Relaxed structures: GeSb4Te7

In GeSb4Te7, every Sb atom was replaced by Sc or Bi. Each began in the structure of GeSb4Te7, and the atoms and the lattice relaxed within its symmetry.

GeSb4Te7 (P-3m1), relaxed in rVV10 (our DFT code):
{"group": "P-3m1", "cell": {"a": 4.378, "c": 23.953}, "sites": [["Ge", "1b", 0, 0, 0.5], ["Sb", "2d", "1/3", "2/3", 0.6568], ["Sb", "2d", "1/3", "2/3", 0.9158], ["Te", "1a", 0, 0, 0], ["Te", "2c", 0, 0, 0.2714], ["Te", "2d", "1/3", "2/3", 0.1563], ["Te", "2d", "1/3", "2/3", 0.4283]]}

GeSb4Te7 (P-3m1), relaxed in PBE+D2 (ABINIT):
{"group": "P-3m1", "cell": {"a": 4.232, "c": 24.011}, "sites": [["Ge", "1b", 0, 0, 0.5], ["Sb", "2d", "1/3", "2/3", 0.6523], ["Sb", "2d", "1/3", "2/3", 0.9179], ["Te", "1a", 0, 0, 0], ["Te", "2c", 0, 0, 0.276], ["Te", "2d", "1/3", "2/3", 0.1541], ["Te", "2d", "1/3", "2/3", 0.4307]]}

GeSc4Te7 (P-3m1), relaxed in rVV10 (our DFT code):
{"group": "P-3m1", "cell": {"a": 4.19, "c": 23.923}, "sites": [["Ge", "1b", 0, 0, 0.5], ["Sc", "2d", "1/3", "2/3", 0.6562], ["Sc", "2d", "1/3", "2/3", 0.9199], ["Te", "1a", 0, 0, 0], ["Te", "2c", 0, 0, 0.28], ["Te", "2d", "1/3", "2/3", 0.1442], ["Te", "2d", "1/3", "2/3", 0.4244]]}

GeSc4Te7 (P-3m1), relaxed in PBE+D2 (ABINIT):
{"group": "P-3m1", "cell": {"a": 4.101, "c": 23.723}, "sites": [["Ge", "1b", 0, 0, 0.5], ["Sc", "2d", "1/3", "2/3", 0.6543], ["Sc", "2d", "1/3", "2/3", 0.9201], ["Te", "1a", 0, 0, 0], ["Te", "2c", 0, 0, 0.2807], ["Te", "2d", "1/3", "2/3", 0.1452], ["Te", "2d", "1/3", "2/3", 0.4265]]}

GeBi4Te7 (P-3m1), relaxed in rVV10 (our DFT code):
{"group": "P-3m1", "cell": {"a": 4.458, "c": 24.236}, "sites": [["Bi", "2d", "1/3", "2/3", 0.6563], ["Bi", "2d", "1/3", "2/3", 0.9143], ["Ge", "1b", 0, 0, 0.5], ["Te", "1a", 0, 0, 0], ["Te", "2c", 0, 0, 0.2713], ["Te", "2d", "1/3", "2/3", 0.1583], ["Te", "2d", "1/3", "2/3", 0.4305]]}
